Crystal record: CsNa2CeCl6 (R3)

CsNa2CeCl6 was modelled from CsNa2LaI6 (R3) by replacing I by Cl, then replacing La by Ce.

How was it computed?
Structure relaxed by PBEsol in our DFT code. Relaxed separately: the hybrid HSE06 (VASP) and the machine-learned potential MACE-MPA-0.

Computing times, on virtual CPUs of a shared AMD EPYC server
Method | k-points | One run
PBEsol (our DFT code) | 5×5×5 | 1.8 min on 2 CPUs
r2SCAN (our DFT code) | 5×5×5 | 82 s on 4 CPUs
TASK (GPAW) | 5×5×5 | not given
HSE06 (VASP) | 2×2×2 | not given
HISS (our DFT code) | 2×2×2 | 5.9 min on 2 CPUs
MACE-MPA-0 | n/a | under 1 s on 1 CPU
One run is the wall time to compute the 10-atom cell from scratch, at fixed geometry with those k-points, plus any analysis of its bands, orbitals and charges, which differs between methods. Semilocal runs correct the energies, forces and stresses of HSE06 (VASP) and HISS (our DFT code) for a coarse k-mesh, and a single run's time leaves them out.

The HSE06 k-mesh is coarse, which can put its gap about 0.05 eV off. Bulk CsNa2CeCl6 was computed with parallel spins. At its relaxed geometry under PBEsol, the lower of two antiparallel starts ends within 15 meV per magnetic atom, so the true order is left open.

What does the calculation predict?
Property | Method and value
Band gap (eV) | PBEsol gives 0.31, HSE06 gives 4.89
Formation energy (eV/atom) | PBEsol gives −2.043, HSE06 gives −2.287, MACE-MPA-0 gives −2.137
Spin moment per atom (μB) | PBEsol gives 0.10, HSE06 gives 0.10
Volume per atom (Å³) | PBEsol gives 30.09, HSE06 gives 31.52, MACE-MPA-0 gives 32.36
Bulk modulus (GPa) | PBEsol gives 15, MACE-MPA-0 gives 14
Shear modulus (GPa) | PBEsol gives 6, MACE-MPA-0 gives 5

In PBEsol the valence edge is mainly Ce f; the conduction edge is mainly Ce f. The hybrid HISS in our DFT code disagrees on the band gap, giving 6.58 eV.

What is known of its stability?
At 0 K, PBEsol finds no imaginary vibration at the zone centre.

Where are the atoms?
The crystal is trigonal (R3). Its primitive cell in extended XYZ format, in Å:
10
Lattice="3.6359 2.0992 6.5711 -3.6359 2.0992 6.5711 0 -4.1984 6.5711" pbc="T T T"
Na 0 0 15.664
Na 0 0 5.481
Cl -1.235 -2.109 10.651
Cl -1.209 2.124 10.651
Cl 2.444 -0.015 10.651
Cl 1.521 -1.339 7.519
Cl -1.921 -0.648 7.519
Cl 0.399 1.987 7.519
Cs 0 0 0.168
Ce 0 0 9.369